Relaxed structures: NbB2

The amount of Br in NbB2 was varied, by putting it in place of one B atom in cells of 24, 12 and 6 atoms. In each cell the atoms and the lattice relaxed.

NbB2 (P6/mmm), relaxed in SCAN+rVV10 (VASP):
{"group": "P6/mmm", "cell": {"a": 3.09, "c": 3.326}, "sites": [["B", "2d", "1/3", "2/3", 0.5], ["Nb", "1a", 0, 0, 0]]}

Br substituting for B in NbB2 (P6/mmm), 6.25% Br, relaxed in r2SCAN (VASP):
{"group": "P3m1", "cell": {"a": 6.326, "c": 7.127}, "sites": [["B", "1a", 0, 0, 0.7593], ["B", "1c", "2/3", "1/3", 0.2547], ["B", "1c", "2/3", "1/3", 0.7687], ["B", "3d", 0.165, 0.3301, 0.7433], ["B", "3d", 0.2369, 0.4738, 0.2068], ["B", "3d", 0.5028, 0.0055, 0.7482], ["B", "3d", 0.5063, 0.0126, 0.2704], ["Br", "1a", 0, 0, 0.3026], ["Nb", "1b", "1/3", "2/3", 0.5084], ["Nb", "1b", "1/3", "2/3", 0.9288], ["Nb", "3d", 0.3466, 0.1733, 0.9858], ["Nb", "3d", 0.3576, 0.1788, 0.5345]]}

Br substituting for B in NbB2 (P6/mmm), 6.25% Br, relaxed in PBEsol (Quantum ESPRESSO):
{"group": "P3m1", "cell": {"a": 6.293, "c": 7.042}, "sites": [["B", "1a", 0, 0, 0.7573], ["B", "1c", "2/3", "1/3", 0.2565], ["B", "1c", "2/3", "1/3", 0.7656], ["B", "3d", 0.1649, 0.3298, 0.7442], ["B", "3d", 0.2365, 0.4729, 0.2088], ["B", "3d", 0.503, 0.006, 0.7476], ["B", "3d", 0.5069, 0.0139, 0.2719], ["Br", "1a", 0, 0, 0.2922], ["Nb", "1b", "1/3", "2/3", 0.5106], ["Nb", "1b", "1/3", "2/3", 0.9296], ["Nb", "3d", 0.347, 0.1735, 0.9897], ["Nb", "3d", 0.3538, 0.1769, 0.5303]]}

Br substituting for B in NbB2 (P6/mmm), 6.25% Br, relaxed in SCAN+rVV10 (VASP):
{"group": "P3m1", "cell": {"a": 6.285, "c": 7.149}, "sites": [["B", "1a", 0, 0, 0.7594], ["B", "1c", "2/3", "1/3", 0.2545], ["B", "1c", "2/3", "1/3", 0.7703], ["B", "3d", 0.1649, 0.3298, 0.7431], ["B", "3d", 0.2353, 0.4706, 0.204], ["B", "3d", 0.5029, 0.0059, 0.7481], ["B", "3d", 0.5063, 0.0126, 0.2704], ["Br", "1a", 0, 0, 0.3043], ["Nb", "1b", "1/3", "2/3", 0.5058], ["Nb", "1b", "1/3", "2/3", 0.9279], ["Nb", "3d", 0.3466, 0.1733, 0.9901], ["Nb", "3d", 0.3582, 0.1791, 0.5334]]}

Br substituting for B in NbB2 (P6/mmm), 12.5% Br, relaxed in r2SCAN (VASP):
12
Lattice="-1.5201 -2.6329 -3.197 1.5201 2.6329 -3.197 6.1387 -7.0547 0" pbc="T T T"
Br 6.308 -5.397 -4.796
B 2.644 -5.117 -4.796
B 1.049 -2.361 -4.796
B 2.626 -1.514 -4.796
Nb -0.419 -3.269 -3.197
Nb 2.676 -3.3 -3.231
Nb 4.196 -0.667 -3.163
Nb 1.101 -0.636 -3.197
B 2.713 -4.997 -1.599
B 4.026 -4.08 -1.599
B 1.149 -2.419 -1.599
B 2.624 -1.517 -1.599

Br substituting for B in NbB2 (P6/mmm), 12.5% Br, relaxed in PBEsol (Quantum ESPRESSO):
12
Lattice="-1.5155 -2.6249 -3.1711 1.5155 2.6249 -3.1711 5.8316 -6.8667 0" pbc="T T T"
Br 5.958 -5.19 -4.757
B 2.539 -5.039 -4.757
B 0.946 -2.296 -4.757
B 2.518 -1.453 -4.757
Nb -0.522 -3.198 -3.171
Nb 2.561 -3.228 -3.2
Nb 0.993 -0.573 -3.171
Nb 4.076 -0.603 -3.142
B 2.602 -4.929 -1.586
B 3.925 -4.016 -1.586
B 1.045 -2.353 -1.586
B 2.517 -1.454 -1.586

Br substituting for B in NbB2 (P6/mmm), 12.5% Br, relaxed in SCAN+rVV10 (VASP):
12
Lattice="-1.5143 -2.6228 -3.192 1.5143 2.6228 -3.192 5.8821 -6.8932 0" pbc="T T T"
Br 5.986 -5.205 -4.788
B 2.559 -5.053 -4.788
B 0.968 -2.308 -4.788
B 2.534 -1.46 -4.788
Nb -0.505 -3.206 -3.192
Nb 2.59 -3.244 -3.228
Nb 1.01 -0.583 -3.192
Nb 4.105 -0.621 -3.156
B 2.627 -4.935 -1.596
B 3.939 -4.022 -1.596
B 1.066 -2.364 -1.596
B 2.531 -1.465 -1.596

Br substituting for B in NbB2 (P6/mmm), 25% Br, relaxed in r2SCAN (VASP):
6
Lattice="3.2206 0 0 -1.6103 2.7891 0 0 0 9.043" pbc="T T T"
B 1.623 0.91 0.685
Br 0.013 1.84 3.387
Nb -1.597 2.769 5.329
B 1.623 0.91 6.856
B 0.013 1.84 6.851
Nb -1.597 2.769 8.429

Br substituting for B in NbB2 (P6/mmm), 25% Br, relaxed in PBEsol (Quantum ESPRESSO):
6
Lattice="3.1745 0 0 -1.5873 2.7492 0 0 0 8.6768" pbc="T T T"
B 1.6 0.897 0.824
Br 0.013 1.813 3.089
Nb -1.574 2.73 5.035
B 1.6 0.897 6.577
B 0.013 1.813 6.577
Nb -1.574 2.73 8.158

Br substituting for B in NbB2 (P6/mmm), 25% Br, relaxed in LDA (VASP):
6
Lattice="3.1631 0 0 -1.5815 2.7393 0 0 0 8.617" pbc="T T T"
B 1.594 0.894 0.847
Br 0.013 1.807 3.035
Nb -1.569 2.72 4.984
B 1.594 0.894 6.531
B 0.013 1.807 6.535
Nb -1.569 2.72 8.12

Br substituting for B in NbB2 (P6/mmm), 25% Br, relaxed in SCAN+rVV10 (VASP):
6
Lattice="3.2002 0 0 -1.6001 2.7715 0 0 0 8.9391" pbc="T T T"
B 1.613 0.904 0.728
Br 0.013 1.828 3.297
Nb -1.587 2.752 5.236
B 1.613 0.904 6.78
B 0.013 1.828 6.774
Nb -1.587 2.752 8.36
